Relaxed structures: WTiMo2Te8

One point defect at a time was put into WTiMo2Te8: Ti-on-Mo antisite (site 1 of 2); Te vacancy (next to 1 Mo and 2 Ti). The perfect cell has 24 atoms. Its lattice was held, and the atoms relaxed.

WTiMo2Te8 (Pmm2), relaxed in rev-vdW-DF2 (VASP):
{"group": "Pmm2", "cell": {"a": 3.569, "b": 13.814, "c": 6.216}, "sites": [["Mo", "1b", 0, 0.5, 0.6606], ["Mo", "1c", 0.5, 0, 0.8329], ["Te", "2g", 0, 0.1306, 0.6674], ["Te", "2g", 0, 0.3659, 0.3327], ["Te", "2h", 0.5, 0.1301, 0.1662], ["Te", "2h", 0.5, 0.3715, 0.8305], ["Ti", "1d", 0.5, 0.5, 0.178], ["W", "1a", 0, 0, 0.335]]}

A neutral Ti-on-Mo antisite (site 1 of 2) in WTiMo2Te8 (Pmm2), 24-atom cell, relaxed in rev-vdW-DF2 (VASP):
{"group": "Amm2", "cell": {"a": 13.814, "b": 7.137, "c": 12.433}, "sites": [["Mo", "2a", 0, 0, 0.5886], ["Mo", "4e", 0.5, 0.2481, 0.1685], ["Te", "4c", 0.126, 0, 0.914], ["Te", "4c", 0.1297, 0, 0.4195], ["Te", "4c", 0.3703, 0, 0.0847], ["Te", "4c", 0.3711, 0, 0.5857], ["Te", "8f", 0.1337, 0.249, 0.1655], ["Te", "8f", 0.3665, 0.25, 0.3339], ["Ti", "2a", 0, 0, 0.0887], ["Ti", "2b", 0.5, 0, 0.4136], ["Ti", "2b", 0.5, 0, 0.9138], ["W", "4d", 0, 0.2394, 0.3266]]}

A neutral Te vacancy (next to 1 Mo and 2 Ti) in WTiMo2Te8 (Pmm2), 24-atom cell, relaxed in rev-vdW-DF2 (VASP):
23
Lattice="-7.1372 0 0 3.5686 0 6.2163 0 13.8144 0" pbc="T T T"
Mo -3.573 0.002 1.034
Mo 0.005 0.002 1.034
Te -3.541 5.083 1.038
Te -0.028 5.083 1.038
Te -3.561 8.81 1.061
Te -0.008 8.81 1.061
Mo -5.353 6.927 1.829
Mo -1.784 6.947 2.045
Te -5.353 1.807 2.068
Te -1.784 1.794 2.069
Te -5.353 12.015 2.077
Te -1.784 12.028 2.066
W -1.784 0 4.141
W 1.784 0.007 4.133
Te -1.784 5.081 4.113
Te -1.784 8.862 4.119
Te 1.784 8.233 4.16
Te -3.57 1.803 5.18
Te 0.001 1.803 5.18
Te -3.576 12.016 5.178
Te 0.008 12.016 5.178
Ti -3.293 6.979 5.323
Ti -0.275 6.979 5.323
